Cd2MgZnS3Te (Pm)

Cd2MgZnS3Te was derived from Cd2Zn2S3Te (Pm; itself made from ZnS by substitution) by replacing 50% of the Zn by Mg in an ordered pattern.

Method
Structure relaxed by PBEsol in our DFT code. Also run on that structure: the hybrid HSE06 (VASP). Relaxed separately: the machine-learned potential PET-MAD-S 1.6.

Computing times, on virtual CPUs of a shared Intel Xeon (Granite Rapids) server
Method | k-points | One run
PBEsol (our DFT code) | 4×6×4 | 92 s on 1 CPU
r2SCAN (our DFT code) | 4×6×4 | 78 s on 1 CPU
HSE06 (VASP) | 2×4×2 | not given
PET-MAD-S 1.6 | n/a | under 1 s on 1 CPU
One run is the wall time to compute the 8-atom cell from scratch, at fixed geometry with those k-points, plus any analysis of its bands, orbitals and charges, which differs between methods.

Spin-orbit coupling is left out of the properties listed below, though the crystal holds Te. The formation energy's elemental references include the S8 molecule.

Properties
Property | Method and value
Band gap (eV) | PBEsol gives 1.12, HSE06 gives 2.17
Formation energy (eV/atom) | PBEsol gives −0.767, PET-MAD-S 1.6 gives −0.972
Volume per atom (Å³) | PBEsol gives 24.91, PET-MAD-S 1.6 gives 25.42
Bulk modulus (GPa) | PBEsol gives 56, PET-MAD-S 1.6 gives 55
Harmonic-mean electron mass (m_e) | PBEsol gives 0.152
Harmonic-mean hole mass (m_e) | PBEsol gives 0.31

In PBEsol the gap is direct; the valence edge is mainly Te p; the conduction edge is mainly Cd s and S s.

Stability
At 0 K, PBEsol finds no imaginary vibration at the zone centre. Its PBEsol energy of mixing from Cd2Zn2S3Te and Cd2Mg2S3Te in the Pm structure is −22 meV/atom.

Structure
The crystal is monoclinic (Pm). Its primitive cell in extended XYZ format, in Å:
8
Lattice="6.7098 0 -0.045 0 4.1635 0 -0.0473 0 7.133" pbc="T T T"
S 0.895 0 5.938
S 4.092 0 1.084
S 0.727 2.082 2.342
Mg 0.291 2.082 4.761
Zn 3.214 0 6.066
Cd 6.625 0 1.091
Cd 3.256 2.082 2.241
Te 4.194 2.082 4.851